Relaxed structures: Na2CuAs

A uniaxial stress strained Na2CuAs along [001]. Positive strain is tensile. The atoms and the rest of the lattice relaxed, so that the only stress is the imposed one.

Na2CuAs (Cmcm), relaxed in HSE06 (our DFT code):
{"group": "Cmcm", "cell": {"a": 8.835, "b": 7.188, "c": 5.339}, "sites": [["As", "4c", 0, 0.2672, 0.75], ["Cu", "4a", 0, 0, 0], ["Na", "8g", 0.1739, 0.3558, 0.25]]}

Na2CuAs (Cmcm), relaxed in r2SCANh (our DFT code):
{"group": "Cmcm", "cell": {"a": 8.794, "b": 7.16, "c": 5.266}, "sites": [["As", "4c", 0, 0.267, 0.75], ["Cu", "4a", 0, 0, 0], ["Na", "8g", 0.1737, 0.3552, 0.25]]}

Na2CuAs (Cmcm), relaxed in LDA (SIESTA):
{"group": "Cmcm", "cell": {"a": 8.602, "b": 7.015, "c": 5.137}, "sites": [["As", "4c", 0, 0.2752, 0.75], ["Cu", "4a", 0, 0, 0], ["Na", "8g", 0.1762, 0.3526, 0.25]]}

Na2CuAs (Cmcm), -2% uniaxial strain along [001], relaxed in HSE06 (our DFT code):
{"group": "Cmcm", "cell": {"a": 8.846, "b": 7.256, "c": 5.232}, "sites": [["As", "4c", 0, 0.2674, 0.75], ["Cu", "4a", 0, 0, 0], ["Na", "8g", 0.1738, 0.3562, 0.25]]}

Na2CuAs (Cmcm), -2% uniaxial strain along [001], relaxed in PBEsol (our DFT code):
{"group": "Cmcm", "cell": {"a": 8.82, "b": 7.154, "c": 5.151}, "sites": [["As", "4c", 0, 0.2693, 0.75], ["Cu", "4a", 0, 0, 0], ["Na", "8g", 0.1751, 0.3542, 0.25]]}

Na2CuAs (Cmcm), -2% uniaxial strain along [001], relaxed in r2SCAN (our DFT code):
{"group": "Cmcm", "cell": {"a": 8.815, "b": 7.218, "c": 5.16}, "sites": [["As", "4c", 0, 0.2676, 0.75], ["Cu", "4a", 0, 0, 0], ["Na", "8g", 0.1742, 0.3552, 0.25]]}

Na2CuAs (Cmcm), -2% uniaxial strain along [001], relaxed in r2SCANh (our DFT code):
{"group": "Cmcm", "cell": {"a": 8.805, "b": 7.228, "c": 5.161}, "sites": [["As", "4c", 0, 0.2671, 0.75], ["Cu", "4a", 0, 0, 0], ["Na", "8g", 0.1738, 0.3559, 0.25]]}

Na2CuAs (Cmcm), -1% uniaxial strain along [001], relaxed in HSE06 (our DFT code):
{"group": "Cmcm", "cell": {"a": 8.84, "b": 7.222, "c": 5.285}, "sites": [["As", "4c", 0, 0.2673, 0.75], ["Cu", "4a", 0, 0, 0], ["Na", "8g", 0.1739, 0.356, 0.25]]}

Na2CuAs (Cmcm), -1% uniaxial strain along [001], relaxed in PBEsol (our DFT code):
{"group": "Cmcm", "cell": {"a": 8.815, "b": 7.121, "c": 5.204}, "sites": [["As", "4c", 0, 0.2692, 0.75], ["Cu", "4a", 0, 0, 0], ["Na", "8g", 0.175, 0.3537, 0.25]]}

Na2CuAs (Cmcm), -1% uniaxial strain along [001], relaxed in r2SCAN (our DFT code):
{"group": "Cmcm", "cell": {"a": 8.81, "b": 7.183, "c": 5.213}, "sites": [["As", "4c", 0, 0.2676, 0.75], ["Cu", "4a", 0, 0, 0], ["Na", "8g", 0.1741, 0.3548, 0.25]]}

Na2CuAs (Cmcm), -1% uniaxial strain along [001], relaxed in r2SCANh (our DFT code):
{"group": "Cmcm", "cell": {"a": 8.799, "b": 7.194, "c": 5.214}, "sites": [["As", "4c", 0, 0.2671, 0.75], ["Cu", "4a", 0, 0, 0], ["Na", "8g", 0.1737, 0.3555, 0.25]]}

Na2CuAs (Cmcm), +1% uniaxial strain along [001], relaxed in HSE06 (our DFT code):
{"group": "Cmcm", "cell": {"a": 8.83, "b": 7.154, "c": 5.392}, "sites": [["As", "4c", 0, 0.2671, 0.75], ["Cu", "4a", 0, 0, 0], ["Na", "8g", 0.174, 0.3557, 0.25]]}

Na2CuAs (Cmcm), +1% uniaxial strain along [001], relaxed in PBEsol (our DFT code):
{"group": "Cmcm", "cell": {"a": 8.806, "b": 7.054, "c": 5.309}, "sites": [["As", "4c", 0, 0.2689, 0.75], ["Cu", "4a", 0, 0, 0], ["Na", "8g", 0.175, 0.353, 0.25]]}

Na2CuAs (Cmcm), +1% uniaxial strain along [001], relaxed in r2SCAN (our DFT code):
{"group": "Cmcm", "cell": {"a": 8.801, "b": 7.116, "c": 5.318}, "sites": [["As", "4c", 0, 0.2674, 0.75], ["Cu", "4a", 0, 0, 0], ["Na", "8g", 0.174, 0.354, 0.25]]}

Na2CuAs (Cmcm), +1% uniaxial strain along [001], relaxed in r2SCANh (our DFT code):
{"group": "Cmcm", "cell": {"a": 8.79, "b": 7.127, "c": 5.319}, "sites": [["As", "4c", 0, 0.2669, 0.75], ["Cu", "4a", 0, 0, 0], ["Na", "8g", 0.1737, 0.3549, 0.25]]}

Na2CuAs (Cmcm), +2% uniaxial strain along [001], relaxed in HSE06 (our DFT code):
{"group": "Cmcm", "cell": {"a": 8.826, "b": 7.121, "c": 5.445}, "sites": [["As", "4c", 0, 0.2669, 0.75], ["Cu", "4a", 0, 0, 0], ["Na", "8g", 0.1742, 0.3556, 0.25]]}

Na2CuAs (Cmcm), +2% uniaxial strain along [001], relaxed in PBEsol (our DFT code):
{"group": "Cmcm", "cell": {"a": 8.802, "b": 7.022, "c": 5.361}, "sites": [["As", "4c", 0, 0.2687, 0.75], ["Cu", "4a", 0, 0, 0], ["Na", "8g", 0.175, 0.3526, 0.25]]}

Na2CuAs (Cmcm), +2% uniaxial strain along [001], relaxed in r2SCAN (our DFT code):
{"group": "Cmcm", "cell": {"a": 8.798, "b": 7.083, "c": 5.371}, "sites": [["As", "4c", 0, 0.2672, 0.75], ["Cu", "4a", 0, 0, 0], ["Na", "8g", 0.1741, 0.3537, 0.25]]}

Na2CuAs (Cmcm), +2% uniaxial strain along [001], relaxed in r2SCANh (our DFT code):
{"group": "Cmcm", "cell": {"a": 8.786, "b": 7.094, "c": 5.372}, "sites": [["As", "4c", 0, 0.2667, 0.75], ["Cu", "4a", 0, 0, 0], ["Na", "8g", 0.1738, 0.3546, 0.25]]}

Na2CuAs (Cmcm), +2% uniaxial strain along [001], relaxed in LDA (SIESTA):
{"group": "Cmcm", "cell": {"a": 8.593, "b": 6.951, "c": 5.24}, "sites": [["As", "4c", 0, 0.275, 0.75], ["Cu", "4a", 0, 0, 0], ["Na", "8g", 0.1761, 0.3516, 0.25]]}

Na2CuAs (Cmcm), +2% uniaxial strain along [001], other dimensions held, relaxed in HSE06 (our DFT code):
{"group": "Cmcm", "cell": {"a": 8.835, "b": 7.187, "c": 5.445}, "sites": [["As", "4c", 0, 0.2653, 0.75], ["Cu", "4a", 0, 0, 0], ["Na", "8g", 0.1741, 0.356, 0.25]]}

Na2CuAs (Cmcm), +2% uniaxial strain along [001], other dimensions held, relaxed in PBEsol (our DFT code):
{"group": "Cmcm", "cell": {"a": 8.81, "b": 7.087, "c": 5.361}, "sites": [["As", "4c", 0, 0.267, 0.75], ["Cu", "4a", 0, 0, 0], ["Na", "8g", 0.1749, 0.3532, 0.25]]}

Na2CuAs (Cmcm), +2% uniaxial strain along [001], other dimensions held, relaxed in r2SCAN (our DFT code):
{"group": "Cmcm", "cell": {"a": 8.805, "b": 7.149, "c": 5.371}, "sites": [["As", "4c", 0, 0.2656, 0.75], ["Cu", "4a", 0, 0, 0], ["Na", "8g", 0.174, 0.3542, 0.25]]}

Na2CuAs (Cmcm), +2% uniaxial strain along [001], other dimensions held, relaxed in r2SCANh (our DFT code):
{"group": "Cmcm", "cell": {"a": 8.794, "b": 7.16, "c": 5.372}, "sites": [["As", "4c", 0, 0.2651, 0.75], ["Cu", "4a", 0, 0, 0], ["Na", "8g", 0.1738, 0.3551, 0.25]]}
